Relaxed structures: Fe6GaSn

In Fe6GaSn, the spins of the Fe atoms were started parallel, alternating in sign from one plane of Fe to the next, or absent. The atoms, the lattice and the sizes of the moments relaxed in each state.

Fe6GaSn (P-6m2), spins ferromagnetic, relaxed in PBEsol (GPAW):
{"group": "P-6m2", "cell": {"a": 5.24, "c": 4.204}, "sites": [["Fe", "3j", 0.0256, 0.5128, 0], ["Fe", "3k", 0.1738, 0.3476, 0.5], ["Ga", "1a", 0, 0, 0], ["Sn", "1f", "2/3", "1/3", 0.5]]}

Fe6GaSn (P-6m2), spins alternating (0001) planes, relaxed in PBEsol (GPAW):
{"group": "P-6m2", "cell": {"a": 5.145, "c": 4.288}, "sites": [["Fe", "3j", 0.3552, 0.1776, 0], ["Fe", "3k", 0.5028, 0.0056, 0.5], ["Ga", "1c", "1/3", "2/3", 0], ["Sn", "1b", 0, 0, 0.5]]}

Fe6GaSn (P-6m2), no spin, relaxed in PBEsol (GPAW) (doubtful):
{"group": "P-6m2", "cell": {"a": 5.162, "c": 4.063}, "sites": [["Fe", "3j", 0.027, 0.5135, 0], ["Fe", "3k", 0.1654, 0.3308, 0.5], ["Ga", "1a", 0, 0, 0], ["Sn", "1f", "2/3", "1/3", 0.5]]}
